Relaxed structures: BaPdTe

The outermost plane of Ba on both faces of a (110) film of BaPdTe was replaced by Ca or Sr. The film has 21 atoms in its cell. They relaxed, at the in-plane lattice that an earlier step gave it.

A (110) film of BaPdTe, about 11 Å thick (on the ordered crystal's own axes), relaxed in PBEsol:
21
Lattice="8.6872 -0.0004 0 -2.4269 6.0234 0 0 0 22.7406" pbc="T T F"
Te 1.343 0.507 6.332
Ba -1.202 3.057 6.648
Pd 5.188 5.821 6.913
Te 5.42 0.573 8.02
Ba 3.061 3.07 8.143
Pd 0.566 5.506 8.156
Ba 8.685 0 9.737
Pd 6.203 2.477 9.704
Te 0.014 3.501 9.776
Pd 1.907 2.519 11.37
Te 4.383 3.516 11.37
Ba 1.894 6.014 11.37
Te 1.223 0.499 12.964
Ba 7.472 3.009 13.003
Pd 4.974 5.527 13.036
Ba 3.121 2.922 14.598
Pd 0.585 5.459 14.585
Te 5.517 0.333 14.72
Pd 6.561 2.413 15.828
Ba -2.387 5.999 16.093
Te 0.106 3.577 16.409

A (110) film of BaPdTe, about 11 Å thick (on the ordered crystal's own axes), with Ca for the outermost Ba, relaxed in PBEsol:
21
Lattice="8.6872 -0.0004 0 -2.4269 6.0234 0 0 0 23.078" pbc="T T F"
Te 1.34 0.267 6.446
Pd 5.167 5.919 7.098
Ca 7.45 3.061 7.197
Te 5.399 0.652 8.171
Ba 3.036 3.099 8.221
Pd 0.591 5.453 8.305
Ba 0.01 0 9.884
Pd 6.224 2.519 9.863
Te 0.042 3.501 9.971
Ba 4.347 0.001 11.539
Pd 1.936 2.53 11.539
Te 4.39 3.519 11.539
Te 1.244 0.518 13.107
Ba -1.206 3.018 13.194
Pd 5.019 5.511 13.215
Pd 0.566 5.515 14.773
Te 5.556 0.261 14.907
Ba 3.123 2.883 14.856
Ca 6.277 5.97 15.881
Pd 6.614 2.328 15.98
Te -0.062 3.748 16.632

A (110) film of BaPdTe, about 11 Å thick (on the ordered crystal's own axes), with Sr for the outermost Ba, relaxed in PBEsol:
21
Lattice="8.6872 -0.0004 0 -2.4269 6.0234 0 0 0 23.078" pbc="T T F"
Te 1.325 0.409 6.48
Sr -1.188 3.04 7
Pd 5.168 5.84 7.09
Te 5.41 0.608 8.178
Ba 3.056 3.083 8.277
Pd 0.575 5.491 8.316
Pd 6.215 2.492 9.869
Ba -2.426 6.022 9.898
Te 0.028 3.504 9.958
Pd 1.921 2.524 11.539
Te 4.388 3.518 11.539
Ba 1.908 6.02 11.539
Te 1.236 0.506 13.119
Ba -1.214 3.013 13.18
Pd 4.994 5.524 13.209
Ba 3.126 2.909 14.801
Pd 0.58 5.476 14.762
Te 5.534 0.301 14.9
Pd 6.56 2.386 15.988
Sr -2.389 6.021 16.078
Te 0.025 3.635 16.597
